Orthorhombic ZrTiSi from first principles

This crystal was derived from ZrNiSi (Pnma) by replacing Ni by Ti.

How was it computed?
VASP relaxed the cell in r2SCAN, with PBE PAW potentials (Si, Ti_sv, Zr_sv), a 450 eV cutoff, Gaussian smearing of 0.1 eV. A copy was also relaxed with PBEsol (VASP), the machine-learned potential MACE-MPA-0 and SOGGA (VASP).

Computing times, on virtual CPUs of a shared Intel Xeon server
Method | k-points | One run
r2SCAN (VASP) | 5×8×4 | not given
r2SCAN (GPAW) | 5×8×4 | 14 min on 8 CPUs
PBEsol (VASP) | 5×8×4 | not given
SOGGA (VASP) | 5×8×4 | not given
MACE-MPA-0 | n/a | under 1 s on 1 CPU
One run is the wall time to compute the 12-atom cell from scratch, at fixed geometry with those k-points, plus any analysis of its bands, orbitals and charges, which differs between methods.

SOGGA is a GGA for solids, which keeps the gradient expansion to second order. The density of states is a broadened average over interpolated bands, and can be 20% or more from the value at the Fermi level itself.

Where are the atoms?
The crystal is orthorhombic (Pnma). Its primitive cell in fractional coordinates:
a, b, c = 6.895, 3.76, 8.189 Å; α, β, γ = 90°, 90°, 90°
Si 0.7546 0.25 0.3637
Si 0.2454 0.75 0.6363
Si 0.7454 0.75 0.8637
Si 0.2546 0.25 0.1363
Ti 0.6293 0.25 0.0584
Ti 0.3707 0.75 0.9416
Ti 0.8707 0.75 0.5584
Ti 0.1293 0.25 0.4416
Zr 0.5431 0.25 0.6677
Zr 0.4569 0.75 0.3323
Zr 0.9569 0.75 0.1677
Zr 0.0431 0.25 0.8323

What is known of its stability?
At 0 K, MACE-MPA-0 finds no imaginary vibration in a supercell of 48 atoms.

What does the calculation predict?
Property | r2SCAN | PBEsol | MACE-MPA-0 | SOGGA
Formation energy (eV/atom) | −0.806 | −0.813 | −0.792 | −0.856
Volume per atom (Å³) | 17.69 | 17.22 | 17.52 | 17.10
Bulk modulus (GPa) | n/a | n/a | 134 | n/a
Density of states within 0.4 eV of E_F (states/eV per atom) | 0.87 | 0.99 | n/a | 0.98

It has no band gap in r2SCAN, and the states at the Fermi level are mainly Ti d and Zr d.